Relaxed structures from a DFT study of C on Ga's site in GaN (P63mc)

They can include metastable forms and reference structures, such as a clean host or a free molecule. Learned potentials proposed many of the starting structures, and made any amorphous part.

A periodic cell (CGa35N36, charge +1), relaxed in r2SCAN:
72
Lattice="9.5516 0 0 4.7758 8.2719 0 0 0 10.3689" pbc="T T T"
C 9.555 1.84 0.006
Ga 3.148 1.88 0.016
Ga 6.417 1.879 0.017
Ga 7.955 4.545 0.017
Ga 11.164 4.542 0.017
Ga 4.783 4.599 0.01
Ga 6.323 7.373 0.015
Ga 9.561 7.357 0.014
Ga 12.796 7.372 0.017
N 9.555 1.838 1.568
N 3.191 1.843 1.949
N 6.368 1.844 1.95
N 7.954 4.593 1.95
N 11.154 4.594 1.95
N 6.367 7.344 1.948
N 12.743 7.344 1.95
N 4.778 4.593 1.964
N 9.555 7.351 1.963
Ga 1.587 0.922 2.501
Ga 7.971 0.922 2.504
Ga 9.554 3.665 2.503
Ga 4.779 0.916 2.6
Ga 3.189 3.676 2.612
Ga 6.367 3.677 2.612
Ga 4.779 6.428 2.611
Ga 7.964 6.433 2.6
Ga 11.145 6.434 2.601
N 1.584 0.93 4.471
N 7.982 0.93 4.474
N 9.559 3.661 4.473
N 4.784 0.927 4.557
N 3.187 3.677 4.563
N 6.379 3.678 4.564
N 4.785 6.441 4.562
N 7.964 6.434 4.556
N 11.156 6.435 4.557
Ga 9.559 1.84 5.141
Ga 3.175 1.832 5.182
Ga 6.392 1.834 5.184
Ga 4.782 4.599 5.188
Ga 7.982 4.589 5.184
Ga 11.136 4.589 5.183
Ga 6.375 7.373 5.183
Ga 9.559 7.356 5.188
Ga 12.745 7.373 5.184
N 9.554 1.836 7.077
N 4.778 4.593 7.137
N 9.554 7.351 7.141
N 3.161 1.821 7.164
N 6.397 1.821 7.166
N 7.988 4.578 7.166
N 11.121 4.579 7.165
N 6.371 7.381 7.165
N 12.739 7.381 7.166
Ga 4.779 0.913 7.775
Ga 1.538 0.951 7.816
Ga 8.019 0.95 7.816
Ga 9.555 3.608 7.816
Ga 3.187 3.675 7.764
Ga 6.369 3.676 7.767
Ga 4.779 6.431 7.766
Ga 7.966 6.434 7.773
Ga 11.143 6.435 7.774
N 4.784 0.93 9.739
N 3.198 3.683 9.716
N 6.369 3.684 9.719
N 4.785 6.428 9.717
N 7.962 6.433 9.738
N 11.159 6.432 9.738
N 1.291 1.106 9.848
N 9.563 3.317 9.849
N 8.271 1.098 9.85

A periodic cell (CGa35N36, charge -1), relaxed in r2SCAN:
72
Lattice="9.5516 0 0 4.7758 8.2719 0 0 0 10.3689" pbc="T T T"
Ga 3.083 1.92 0.021
Ga 6.487 1.911 0.018
Ga 4.787 4.57 0.036
Ga 10.892 4.637 0.042
Ga 8.223 4.651 0.045
Ga 6.307 7.373 0.037
Ga 9.559 7.42 0.02
Ga 12.806 7.376 0.035
N 3.174 1.842 1.959
N 6.388 1.84 1.958
N 4.781 4.584 1.99
N 7.953 4.608 2.02
N 11.158 4.608 2.019
N 6.364 7.353 1.98
N 9.555 7.37 1.978
N 12.748 7.354 1.978
N 9.554 1.85 2.102
Ga 1.559 0.938 2.59
Ga 4.78 0.935 2.588
Ga 8 0.938 2.593
Ga 3.175 3.684 2.617
Ga 6.385 3.682 2.617
Ga 9.556 3.66 2.601
Ga 4.779 6.427 2.623
Ga 7.963 6.441 2.611
Ga 11.147 6.44 2.608
N 1.637 0.898 4.559
N 4.784 0.937 4.558
N 7.933 0.898 4.562
N 3.193 3.677 4.585
N 6.373 3.676 4.586
N 9.559 3.7 4.586
N 4.782 6.423 4.577
N 7.971 6.445 4.572
N 11.145 6.444 4.571
Ga 9.562 1.82 5.069
Ga 3.191 1.84 5.211
Ga 6.376 1.84 5.211
Ga 4.783 4.586 5.229
Ga 7.97 4.608 5.199
Ga 11.147 4.607 5.199
Ga 6.377 7.349 5.198
Ga 12.738 7.348 5.199
Ga 9.559 7.37 5.204
N 9.558 1.771 6.989
N 3.174 1.842 7.184
N 6.383 1.841 7.185
N 4.779 4.572 7.189
N 7.977 4.606 7.168
N 11.127 4.604 7.169
N 6.363 7.329 7.152
N 12.741 7.326 7.154
N 9.553 7.378 7.157
Ga 1.565 0.904 7.723
Ga 7.997 0.903 7.711
Ga 9.551 3.582 7.658
Ga 4.778 0.936 7.828
Ga 3.157 3.69 7.84
Ga 6.399 3.689 7.841
Ga 4.777 6.413 7.809
Ga 11.134 6.448 7.821
Ga 7.969 6.452 7.817
N 9.565 2.958 9.462
N 8.287 0.966 9.716
N 7.928 6.591 9.74
N 11.183 6.582 9.75
N 1.287 0.975 9.755
N 4.781 1.018 9.774
C 9.562 1.686 9.782
N 3.102 3.749 9.784
N 6.471 3.744 9.784
N 4.783 6.393 9.754

A periodic cell (CGa35N36, atomic moments summing to 0.7 μB), relaxed in r2SCAN:
72
Lattice="9.5516 0 0 4.7758 8.2719 0 0 0 10.3689" pbc="T T T"
C 9.565 1.841 0.012
Ga 3.14 1.865 0.019
Ga 6.428 1.854 0.016
Ga 7.972 4.543 0.02
Ga 11.144 4.543 0.019
Ga 4.785 4.598 0.016
Ga 6.328 7.385 0.019
Ga 9.559 7.356 0.019
Ga 12.777 7.393 0.015
N 9.559 1.84 1.584
N 3.192 1.845 1.963
N 6.372 1.845 1.962
N 4.781 4.594 1.972
N 7.958 4.592 1.96
N 11.157 4.594 1.961
N 6.369 7.346 1.96
N 12.745 7.346 1.959
N 9.556 7.352 1.974
Ga 1.585 0.925 2.513
Ga 7.976 0.924 2.513
Ga 9.558 3.662 2.512
Ga 4.782 0.917 2.605
Ga 3.191 3.677 2.618
Ga 6.37 3.676 2.618
Ga 4.78 6.429 2.616
Ga 7.965 6.432 2.606
Ga 11.148 6.434 2.604
N 1.583 0.93 4.485
N 7.983 0.93 4.485
N 9.559 3.66 4.483
N 4.784 0.927 4.563
N 3.19 3.678 4.571
N 6.379 3.678 4.571
N 4.785 6.439 4.569
N 7.964 6.434 4.564
N 11.155 6.434 4.563
Ga 3.176 1.833 5.192
Ga 6.391 1.834 5.194
Ga 9.559 1.84 5.158
Ga 4.785 4.599 5.199
Ga 7.983 4.588 5.194
Ga 11.138 4.589 5.19
Ga 6.375 7.372 5.194
Ga 9.559 7.356 5.195
Ga 12.746 7.372 5.191
N 9.552 1.836 7.092
N 4.78 4.595 7.149
N 9.553 7.353 7.145
N 3.162 1.825 7.171
N 6.393 1.823 7.171
N 7.987 4.581 7.172
N 11.125 4.582 7.167
N 6.369 7.381 7.173
N 12.739 7.377 7.168
Ga 4.777 0.912 7.794
Ga 8.012 0.945 7.836
Ga 1.541 0.95 7.834
Ga 9.557 3.613 7.833
Ga 3.187 3.676 7.781
Ga 6.371 3.674 7.782
Ga 4.777 6.433 7.784
Ga 7.966 6.436 7.792
Ga 11.14 6.436 7.791
N 4.775 0.927 9.749
N 3.194 3.683 9.732
N 6.373 3.679 9.732
N 4.779 6.433 9.734
N 7.958 6.434 9.75
N 11.15 6.428 9.747
N 1.275 1.112 9.865
N 8.283 1.103 9.862
N 9.563 3.304 9.863

A periodic cell (CGa69N70, charge +1), relaxed in r2SCAN:
140
Lattice="9.5516 5.5146 -5.1844 3.1839 11.0292 5.1844 11.1435 -2.7573 5.1844" pbc="T T T"
N 9.553 7.354 -3.618
N 7.971 4.598 -3.241
N 11.142 4.593 -3.242
Ga 7.978 6.445 -2.68
Ga 11.129 6.442 -2.685
Ga 6.368 3.681 -2.6
Ga 9.554 3.664 -2.588
N 6.369 3.677 -0.651
N 7.978 6.443 -0.713
N 11.12 6.444 -0.719
N 14.327 6.43 -0.651
N 9.551 9.164 -0.719
N 12.741 9.193 -0.651
N 11.141 11.948 -0.651
N 9.561 3.663 -0.641
N 12.759 3.674 -0.637
N 15.997 3.687 -0.633
Ga 6.335 1.836 -0.013
Ga 9.548 1.823 0.006
Ga 12.726 1.83 0.006
Ga 3.111 1.868 0.002
Ga 4.782 4.599 -0.01
Ga 7.968 4.599 -0.027
Ga 11.153 4.605 -0.026
Ga 14.36 4.596 -0.002
Ga 17.587 4.629 0.009
Ga 12.725 7.348 -0.03
Ga 6.375 7.358 -0.027
Ga 9.551 7.352 -0.015
Ga 15.912 7.353 -0.005
Ga 7.973 10.113 -0.026
Ga 11.134 10.103 -0.03
Ga 14.337 10.115 -0.008
Ga 12.732 12.861 -0.005
N 3.18 1.845 1.937
N 6.363 1.834 1.941
N 15.917 1.837 1.947
N 1.595 4.59 1.937
N 4.778 4.597 1.941
N 7.968 4.594 1.933
N 11.146 4.599 1.932
N 17.519 4.605 1.945
N 12.726 7.346 1.927
N 15.913 7.347 1.946
N 6.371 7.362 1.933
N 9.551 7.353 1.936
N 19.099 7.353 1.943
N 7.964 10.111 1.932
N 11.132 10.106 1.927
N 14.326 10.11 1.945
N 17.516 10.107 1.943
N 12.727 12.866 1.946
N 15.919 12.874 1.943
N 4.788 -0.922 1.955
N 9.572 1.815 1.978
N 12.71 1.814 1.979
N 14.326 4.585 1.954
N 9.542 12.872 1.954
Ga 20.695 6.418 2.5
Ga 4.774 0.917 2.584
Ga 7.953 0.921 2.583
Ga 11.14 0.852 2.623
Ga 14.327 0.919 2.584
Ga 3.193 3.683 2.591
Ga 6.372 3.677 2.576
Ga 9.563 3.668 2.578
Ga 12.725 3.664 2.583
Ga 15.923 3.675 2.584
Ga 4.778 6.438 2.576
Ga 7.959 6.434 2.579
Ga 11.141 6.433 2.587
Ga 14.316 6.432 2.587
Ga 17.501 6.444 2.597
Ga 6.366 9.206 2.578
Ga 9.549 9.19 2.587
Ga 12.727 9.187 2.567
Ga 15.919 9.188 2.578
Ga 19.108 9.201 2.59
Ga 7.944 11.947 2.582
Ga 11.136 11.94 2.586
Ga 17.509 11.948 2.587
Ga 14.325 11.951 2.578
Ga 15.929 14.706 2.59
N 7.957 0.92 4.534
N 14.33 0.92 4.534
N 9.579 3.614 4.539
N 12.705 3.607 4.541
N 6.372 3.67 4.53
N 15.921 3.676 4.534
N 4.773 6.44 4.531
N 7.956 6.43 4.535
N 11.142 6.422 4.547
N 14.311 6.419 4.55
N 17.506 6.447 4.544
N 3.184 9.187 4.535
N 6.328 9.245 4.54
N 9.541 9.194 4.547
N 12.727 9.185 4.525
N 15.919 9.186 4.531
N 19.114 9.211 4.547
N 11.124 11.94 4.55
N 14.324 11.949 4.531
N 7.885 11.955 4.541
N 17.518 11.951 4.551
N 20.745 12.008 4.551
N 9.861 -1.659 4.658
N 12.427 -1.661 4.656
N 11.143 0.562 4.657
Ga 14.323 10.107 5.143
C 11.144 -0.917 5.18
Ga 9.556 1.766 5.189
Ga 12.726 1.76 5.187
Ga 7.971 4.576 5.172
Ga 11.144 4.58 5.186
Ga 14.31 4.568 5.172
Ga 9.547 7.349 5.185
Ga 6.357 7.372 5.172
Ga 12.728 7.36 5.194
Ga 15.905 7.357 5.191
Ga 7.946 10.118 5.186
Ga 11.146 10.099 5.194
Ga 17.501 10.106 5.191
Ga 20.712 10.138 5.183
Ga 4.715 10.151 5.189
Ga 19.118 12.875 5.181
Ga 22.354 12.916 5.192
N 11.147 4.608 7.139
N 14.321 4.595 7.126
N 9.553 7.354 7.14
N 14.326 10.11 7.082
N 12.743 7.387 7.166
N 15.909 7.382 7.162
N 11.176 10.1 7.166
N 17.477 10.1 7.163
Ga 12.732 3.677 7.769
Ga 14.325 6.428 7.768
Ga 11.151 6.451 7.78
Ga 9.57 9.19 7.781
Ga 12.794 9.226 7.81
Ga 15.859 9.223 7.808

A periodic cell (CGa35N36, charge +1), relaxed in HSE06:
72
Lattice="9.5516 0 0 4.7758 8.2719 0 0 0 10.3689" pbc="T T T"
Ga 3.145 1.878 0.016
Ga 6.422 1.878 0.015
Ga 7.959 4.543 0.014
Ga 11.16 4.54 0.016
Ga 4.784 4.598 0.011
Ga 6.324 7.376 0.014
Ga 9.561 7.357 0.019
Ga 12.797 7.377 0.014
N 9.556 1.838 1.559
N 3.19 1.843 1.95
N 6.368 1.843 1.948
N 7.954 4.595 1.947
N 11.154 4.594 1.949
N 6.367 7.344 1.948
N 12.743 7.345 1.948
N 4.778 4.594 1.966
N 9.555 7.351 1.969
Ga 1.583 0.924 2.494
Ga 7.974 0.924 2.495
Ga 9.554 3.662 2.493
Ga 4.779 0.918 2.603
Ga 3.189 3.677 2.614
Ga 6.369 3.677 2.612
Ga 4.779 6.429 2.613
Ga 7.963 6.433 2.602
Ga 11.147 6.433 2.603
N 1.583 0.93 4.465
N 7.983 0.93 4.466
N 9.559 3.66 4.464
N 4.783 0.927 4.56
N 3.187 3.676 4.565
N 6.379 3.676 4.563
N 4.783 6.44 4.564
N 7.964 6.434 4.56
N 11.155 6.433 4.561
Ga 9.559 1.841 5.134
Ga 3.172 1.831 5.184
Ga 6.393 1.831 5.183
Ga 4.784 4.598 5.192
Ga 7.984 4.586 5.182
Ga 11.133 4.585 5.183
Ga 6.373 7.375 5.182
Ga 9.559 7.356 5.194
Ga 12.744 7.376 5.183
N 9.554 1.835 7.071
N 4.778 4.593 7.142
N 9.555 7.351 7.148
N 3.162 1.821 7.167
N 6.395 1.822 7.166
N 7.988 4.581 7.164
N 11.121 4.58 7.165
N 6.371 7.38 7.165
N 12.738 7.38 7.166
Ga 4.779 0.914 7.783
Ga 1.536 0.952 7.808
Ga 8.021 0.951 7.809
Ga 9.555 3.606 7.807
Ga 3.185 3.675 7.769
Ga 6.373 3.675 7.769
Ga 4.779 6.434 7.77
Ga 7.966 6.434 7.781
Ga 11.144 6.434 7.783
N 4.784 0.932 9.748
N 3.198 3.683 9.723
N 6.37 3.685 9.723
N 4.785 6.428 9.724
N 7.961 6.433 9.747
N 11.16 6.433 9.748
N 1.294 1.104 9.842
N 8.271 1.098 9.845
N 9.564 3.32 9.842
C 9.557 1.841 10.364

A periodic cell (CGa35N36, net moment 1 μB), relaxed in HSE06:
72
Lattice="9.5516 0 0 4.7758 8.2719 0 0 0 10.3689" pbc="T T T"
Ga 6.431 1.848 0.011
C 9.567 1.841 0.012
Ga 3.138 1.861 0.016
Ga 7.977 4.542 0.018
Ga 11.139 4.543 0.017
Ga 4.785 4.597 0.017
Ga 6.33 7.389 0.017
Ga 9.559 7.355 0.017
Ga 12.776 7.397 0.011
N 9.56 1.841 1.586
N 3.192 1.847 1.961
N 6.371 1.846 1.959
N 4.782 4.593 1.973
N 7.957 4.593 1.959
N 11.156 4.593 1.961
N 6.368 7.345 1.958
N 12.745 7.346 1.957
N 9.556 7.352 1.974
Ga 1.586 0.924 2.508
Ga 7.976 0.925 2.505
Ga 9.556 3.663 2.508
Ga 4.782 0.918 2.602
Ga 3.191 3.678 2.618
Ga 6.372 3.676 2.618
Ga 4.779 6.43 2.615
Ga 7.965 6.433 2.603
Ga 11.148 6.433 2.602
N 1.583 0.931 4.481
N 7.984 0.931 4.48
N 9.559 3.659 4.482
N 4.783 0.927 4.561
N 3.191 3.678 4.571
N 6.377 3.678 4.572
N 4.784 6.437 4.568
N 7.962 6.434 4.563
N 11.156 6.433 4.561
Ga 3.176 1.833 5.193
Ga 6.391 1.833 5.192
Ga 9.559 1.84 5.157
Ga 4.784 4.598 5.207
Ga 7.982 4.588 5.193
Ga 11.137 4.588 5.191
Ga 6.373 7.373 5.193
Ga 9.559 7.356 5.195
Ga 12.746 7.373 5.19
N 9.552 1.836 7.093
N 9.554 7.351 7.145
N 3.163 1.825 7.171
N 6.393 1.824 7.169
N 4.78 4.595 7.159
N 7.987 4.582 7.172
N 11.124 4.581 7.167
N 6.369 7.381 7.172
N 12.74 7.378 7.166
Ga 4.778 0.911 7.797
Ga 8.01 0.945 7.837
Ga 1.542 0.951 7.834
Ga 9.557 3.613 7.835
Ga 3.184 3.674 7.786
Ga 6.375 3.673 7.787
Ga 4.778 6.437 7.787
Ga 7.967 6.438 7.795
Ga 11.142 6.437 7.794
N 3.194 3.682 9.739
N 6.374 3.678 9.739
N 4.78 6.433 9.74
N 4.774 0.927 9.752
N 7.957 6.432 9.753
N 11.15 6.426 9.75
N 1.277 1.111 9.865
N 8.284 1.103 9.862
N 9.563 3.305 9.865

A periodic cell (CGa35N36, charge -1), relaxed in HSE06:
72
Lattice="9.5516 0 0 4.7758 8.2719 0 0 0 10.3689" pbc="T T T"
Ga 3.077 1.921 0.018
Ga 6.487 1.914 0.014
Ga 4.784 4.568 0.036
Ga 8.223 4.671 0.049
Ga 10.891 4.666 0.046
Ga 6.303 7.37 0.037
Ga 9.558 7.429 0.025
Ga 12.811 7.373 0.036
N 3.17 1.841 1.954
N 6.389 1.84 1.952
N 4.781 4.581 1.99
N 7.955 4.615 2.022
N 11.157 4.615 2.021
N 6.362 7.353 1.98
N 9.556 7.377 1.984
N 12.752 7.353 1.978
N 9.554 1.854 2.16
Ga 1.563 0.936 2.595
Ga 4.78 0.944 2.589
Ga 7.995 0.935 2.597
Ga 3.172 3.683 2.61
Ga 6.388 3.682 2.61
Ga 9.557 3.669 2.612
Ga 4.781 6.424 2.618
Ga 7.964 6.447 2.611
Ga 11.149 6.447 2.608
N 1.642 0.895 4.565
N 4.783 0.944 4.562
N 7.926 0.895 4.567
N 3.19 3.676 4.582
N 6.377 3.675 4.583
N 9.56 3.707 4.597
N 4.784 6.42 4.576
N 7.974 6.446 4.573
N 11.146 6.447 4.573
Ga 9.56 1.819 5.053
Ga 3.188 1.841 5.215
Ga 6.377 1.84 5.216
Ga 4.783 4.582 5.223
Ga 7.97 4.61 5.201
Ga 11.148 4.611 5.202
Ga 6.378 7.348 5.196
Ga 12.74 7.346 5.197
Ga 9.56 7.375 5.202
N 9.558 1.766 6.981
N 3.17 1.842 7.191
N 6.386 1.84 7.191
N 4.778 4.564 7.184
N 7.976 4.608 7.169
N 11.129 4.608 7.172
N 6.363 7.324 7.151
N 12.744 7.322 7.153
N 9.554 7.381 7.158
Ga 1.561 0.899 7.717
Ga 8.001 0.899 7.709
Ga 9.552 3.583 7.653
Ga 4.778 0.94 7.827
Ga 3.153 3.69 7.842
Ga 6.403 3.69 7.841
Ga 4.779 6.404 7.804
Ga 7.972 6.454 7.816
Ga 11.135 6.451 7.82
N 9.561 2.912 9.436
N 8.287 0.95 9.718
N 1.283 0.956 9.748
C 9.561 1.661 9.747
N 7.927 6.601 9.742
N 4.78 1.027 9.775
N 3.095 3.747 9.787
N 6.472 3.743 9.785
N 4.784 6.387 9.751
N 11.186 6.598 9.751

A periodic cell (CGa35N36, charge +1), relaxed in DD-RSH-CAM:
72
Lattice="9.5516 0 0 4.7758 8.2719 0 0 0 10.3689" pbc="T T T"
Ga 3.145 1.88 0.017
Ga 6.422 1.88 0.015
Ga 7.958 4.541 0.015
Ga 11.161 4.539 0.017
Ga 4.784 4.598 0.011
Ga 6.322 7.376 0.015
Ga 9.561 7.357 0.019
Ga 12.799 7.376 0.015
N 9.556 1.838 1.559
N 6.367 1.843 1.949
N 7.953 4.595 1.948
N 11.154 4.594 1.95
N 6.366 7.343 1.948
N 12.743 7.344 1.949
N 3.191 1.844 1.951
N 4.778 4.594 1.967
N 9.555 7.351 1.97
Ga 1.585 0.923 2.491
Ga 7.973 0.924 2.492
Ga 9.554 3.664 2.49
Ga 4.779 0.918 2.602
Ga 3.189 3.677 2.614
Ga 6.369 3.677 2.612
Ga 4.779 6.429 2.612
Ga 7.963 6.433 2.602
Ga 11.147 6.433 2.602
N 1.583 0.931 4.464
N 7.983 0.931 4.465
N 9.559 3.66 4.463
N 4.783 0.927 4.561
N 3.187 3.676 4.566
N 6.379 3.676 4.564
N 4.783 6.44 4.564
N 7.964 6.434 4.561
N 11.155 6.433 4.561
Ga 9.559 1.841 5.132
Ga 3.172 1.831 5.183
Ga 6.394 1.831 5.182
Ga 4.784 4.598 5.191
Ga 7.984 4.586 5.181
Ga 11.133 4.585 5.182
Ga 6.373 7.375 5.181
Ga 9.559 7.356 5.194
Ga 12.744 7.376 5.182
N 9.554 1.835 7.069
N 4.778 4.593 7.143
N 9.555 7.351 7.149
N 3.162 1.821 7.168
N 6.395 1.821 7.167
N 7.988 4.58 7.165
N 11.121 4.58 7.166
N 6.371 7.38 7.165
N 12.738 7.38 7.167
Ga 4.779 0.914 7.783
Ga 1.535 0.953 7.807
Ga 8.022 0.952 7.807
Ga 9.555 3.604 7.806
Ga 3.185 3.675 7.77
Ga 6.373 3.675 7.769
Ga 4.779 6.434 7.771
Ga 7.966 6.434 7.781
Ga 11.144 6.434 7.783
N 4.785 0.932 9.749
N 3.198 3.683 9.724
N 6.369 3.685 9.723
N 4.786 6.427 9.725
N 7.961 6.433 9.748
N 11.161 6.433 9.748
N 1.294 1.105 9.843
N 8.271 1.099 9.845
N 9.564 3.319 9.843
C 9.557 1.841 10.365

A periodic cell (CGa35N36, net moment 1 μB), relaxed in DD-RSH-CAM:
72
Lattice="9.5516 0 0 4.7758 8.2719 0 0 0 10.3689" pbc="T T T"
C 9.567 1.841 0.011
Ga 3.138 1.864 0.017
Ga 6.431 1.852 0.013
Ga 7.975 4.54 0.019
Ga 11.142 4.541 0.018
Ga 4.784 4.597 0.017
Ga 6.328 7.388 0.018
Ga 9.558 7.355 0.018
Ga 12.779 7.395 0.012
N 9.56 1.841 1.585
N 3.192 1.847 1.962
N 6.371 1.846 1.959
N 4.782 4.593 1.974
N 7.957 4.593 1.959
N 11.156 4.593 1.961
N 6.368 7.344 1.958
N 12.745 7.346 1.958
N 9.555 7.352 1.975
Ga 1.587 0.924 2.505
Ga 7.975 0.924 2.503
Ga 9.556 3.663 2.506
Ga 4.781 0.918 2.602
Ga 3.191 3.678 2.618
Ga 6.371 3.676 2.618
Ga 4.779 6.43 2.615
Ga 7.965 6.433 2.603
Ga 11.148 6.433 2.603
N 1.583 0.931 4.48
N 7.984 0.931 4.479
N 9.559 3.659 4.481
N 4.783 0.927 4.562
N 3.191 3.678 4.572
N 6.377 3.678 4.572
N 4.784 6.437 4.569
N 7.963 6.434 4.564
N 11.156 6.434 4.562
Ga 3.175 1.833 5.192
Ga 6.391 1.833 5.191
Ga 9.559 1.84 5.155
Ga 4.784 4.598 5.206
Ga 7.982 4.588 5.192
Ga 11.137 4.587 5.19
Ga 6.372 7.373 5.192
Ga 9.559 7.356 5.195
Ga 12.746 7.373 5.189
N 9.552 1.836 7.091
N 9.554 7.351 7.146
N 3.162 1.824 7.173
N 6.393 1.824 7.17
N 4.779 4.595 7.159
N 7.987 4.582 7.173
N 11.123 4.581 7.169
N 6.369 7.381 7.173
N 12.74 7.378 7.168
Ga 4.778 0.911 7.796
Ga 8.012 0.947 7.834
Ga 1.54 0.952 7.832
Ga 9.557 3.612 7.832
Ga 3.184 3.675 7.785
Ga 6.375 3.673 7.786
Ga 4.778 6.436 7.786
Ga 7.966 6.438 7.795
Ga 11.142 6.437 7.794
N 3.194 3.683 9.739
N 6.373 3.679 9.739
N 4.781 6.432 9.739
N 4.775 0.927 9.754
N 7.957 6.432 9.754
N 11.151 6.427 9.752
N 1.277 1.111 9.865
N 8.284 1.103 9.863
N 9.564 3.305 9.866

A periodic cell (CGa35N36, charge -1), relaxed in DD-RSH-CAM:
72
Lattice="9.5516 0 0 4.7758 8.2719 0 0 0 10.3689" pbc="T T T"
Ga 3.08 1.919 0.018
Ga 6.484 1.911 0.015
Ga 4.784 4.569 0.036
Ga 8.204 4.669 0.047
Ga 10.909 4.663 0.043
Ga 6.299 7.374 0.036
Ga 9.557 7.418 0.025
Ga 12.815 7.376 0.035
N 3.17 1.841 1.955
N 6.389 1.84 1.954
N 4.781 4.581 1.99
N 7.953 4.614 2.021
N 11.158 4.614 2.02
N 6.362 7.354 1.981
N 9.555 7.376 1.986
N 12.752 7.354 1.979
N 9.553 1.854 2.169
Ga 1.565 0.936 2.598
Ga 4.78 0.942 2.587
Ga 7.994 0.935 2.6
Ga 3.174 3.683 2.611
Ga 6.387 3.681 2.611
Ga 9.557 3.672 2.612
Ga 4.781 6.425 2.618
Ga 7.964 6.447 2.61
Ga 11.15 6.447 2.608
N 1.643 0.895 4.567
N 4.784 0.943 4.563
N 7.926 0.895 4.569
N 3.191 3.676 4.584
N 6.376 3.675 4.585
N 9.56 3.71 4.596
N 4.784 6.421 4.577
N 7.973 6.446 4.574
N 11.147 6.447 4.574
Ga 9.56 1.821 5.047
Ga 3.189 1.84 5.215
Ga 6.376 1.839 5.216
Ga 4.783 4.582 5.223
Ga 7.97 4.61 5.2
Ga 11.148 4.611 5.201
Ga 6.378 7.348 5.195
Ga 12.74 7.346 5.197
Ga 9.56 7.373 5.202
N 9.558 1.77 6.975
N 3.171 1.841 7.193
N 6.385 1.839 7.193
N 4.778 4.565 7.186
N 7.975 4.607 7.171
N 11.131 4.606 7.172
N 6.362 7.324 7.151
N 12.744 7.323 7.153
N 9.554 7.378 7.159
Ga 1.558 0.901 7.711
Ga 8.004 0.902 7.702
Ga 9.553 3.583 7.653
Ga 4.778 0.937 7.829
Ga 3.155 3.689 7.841
Ga 6.402 3.689 7.839
Ga 4.779 6.406 7.803
Ga 7.97 6.454 7.815
Ga 11.136 6.452 7.819
N 9.56 2.918 9.446
N 1.276 0.961 9.748
N 8.294 0.955 9.714
C 9.561 1.665 9.737
N 7.921 6.6 9.743
N 4.781 1.018 9.779
N 3.101 3.745 9.787
N 6.467 3.74 9.786
N 4.784 6.388 9.753
N 11.191 6.598 9.752
